Crystal record: Ti2MoGe2 (C2/m)

This crystal was built from Ti2MoAl2 (C2/m) by replacing Al by Ge.

r2SCAN: meta-GGA DFT, gave the structure
HSE06: hybrid DFT, relaxed for itself

Computing times, on virtual CPUs of a shared AMD EPYC server
Method | k-points | One run
r2SCAN | 9×9×14 | 1.9 min on 1 CPU
r2SCAN+SOC | 9×9×14 | 1.8 min on 4 CPUs
HSEsol | 7×7×11 | 77 s on 4 CPUs
HSE06 | 7×7×11 | 59 s on 6 CPUs
One run is the wall time to compute the 5-atom cell from scratch, at fixed geometry with those k-points, plus any analysis of its bands, orbitals and charges, which differs between methods.

The plasma energy is the unscreened one, from the bands' slopes on the Fermi surface, which was sampled on a fine grid of its own, and not on the k-mesh. It is not the plasmon's energy, which is shifted by transitions between bands. Among metals that have been measured, Drude fits to optical data mostly come within 10% of such values for simple and noble metals. They are up to about 40% lower for transition metals and their compounds, and lower still for strongly correlated ones. The mean over directions is a root mean square. The product ρλ of resistivity and mean free path follows from the Fermi surface alone, which was sampled on a fine grid of its own, and not on the k-mesh. It assumes one mean free path λ for all electrons, and gives neither ρ nor λ by itself. The smaller it is, the less resistivity a thin film's or wire's surfaces add. As a guide to real films it is rough: among metals that have been measured, fits to resistivity against thickness match it for some, and are larger for most, at times tenfold. The mean over directions is a harmonic one. HSE06 tends to make a metal's bands too wide and its moments too large, so a GGA is often nearer to measurement.

Monoclinic, C2/m (No. 12), with a = 12.622 Å, b = 4.376 Å, c = 2.958 Å, β = 95.9°
Ge 4i (0.1857, 0, 0.780)
Ti 4i (0.6059, 0, 0.338)
Mo 2a (0, 0, 0)

Property | r2SCAN | HSE06
Formation energy (eV/atom) | −0.214 | −0.233
Volume per atom (Å³) | 16.25 | 16.13
Drude plasma energy (mean over directions), in eV | 4.11 | n/a
Resistivity times mean free path, ρλ (mean over directions), in 10⁻¹⁶ Ω m² | 14.2 | n/a

It has no band gap in r2SCAN, and the states at the Fermi level are mainly Ti d. It has none in HSEsol or HSE06 either.

At 0 K, PBEsol in a DFT program finds it unstable against strain.